Y3Sc2InN6 (C2/m)

The starting structure is that of ScN (Fm-3m), with 1/2 of the Sc replaced by Y and 1/6 of the Sc replaced by In in one ordered arrangement.

How was it computed?
HSE06: hybrid DFT (our DFT code), gave the structure
r2SCAN: meta-GGA DFT (our DFT code), relaxed for itself
r2SCAN+SOC: meta-GGA DFT (our DFT code), at the HSE06 geometry

Computing times, on virtual CPUs of a shared AMD EPYC server
Method | k-points | One run
HSE06 (our DFT code) | 6×6×4 | 85 s on 4 CPUs
HSE06 (VASP) | 4×4×3 | not given
r2SCAN (our DFT code) | 6×6×4 | 2 min on 1 CPU
OFR2 (VASP) | 6×6×4 | not given
r2SCAN+SOC (our DFT code) | 6×6×4 | 94 s on 2 CPUs
DD-PBE0 (VASP) | 3×3×2 | not given
One run is the wall time to compute the 12-atom cell from scratch, at fixed geometry with those k-points, plus any analysis of its bands, orbitals and charges, which differs between methods. One run of DD-PBE0 (VASP) leaves out the run for its permittivity. Semilocal runs correct the energies, forces and stresses of HSE06 (VASP) for a coarse k-mesh, and a single run's time leaves them out.

Where are the atoms?
data_Y3Sc2InN6
_symmetry_space_group_name_H-M 'C2/m'
_symmetry_Int_Tables_number 12
_cell_length_a 10.538
_cell_length_b 4.749
_cell_length_c 6.663
_cell_angle_alpha 90
_cell_angle_beta 108.42
_cell_angle_gamma 90
loop_
_atom_site_label
_atom_site_fract_x
_atom_site_fract_y
_atom_site_fract_z
N1 0.3276 0 0.1715
N2 0 0 0
N3 0.3283 0 0.6554
N4 0 0 0.5
Sc1 0.1714 0 0.34
Y1 0.1642 0 0.8263
Y2 0 0.5 0
In1 0 0.5 0.5

What does the calculation predict?
Band gap (eV): HSE06 gives 1.67, r2SCAN gives 1.08, r2SCAN+SOC gives 1.05
Formation energy (eV/atom): HSE06 gives −1.510, r2SCAN gives −1.645
Volume per atom (Å³): HSE06 gives 13.18, r2SCAN gives 13.30
Harmonic-mean hole mass (m_e): r2SCAN gives 0.48

In HSE06 the gap is nearly direct; the valence edge is mainly N p; the conduction edge is mainly Y d and Sc d. Local-orbital LDA in the program CP2K disagrees on the band gap, giving 0.55 eV. PBEsol in our DFT code disagrees on the band gap, giving 0.60 eV.

What is known of its stability?
At 0 K, PBEsol in our DFT code finds it unstable, with imaginary vibration at the zone centre (down to 49i cm⁻¹).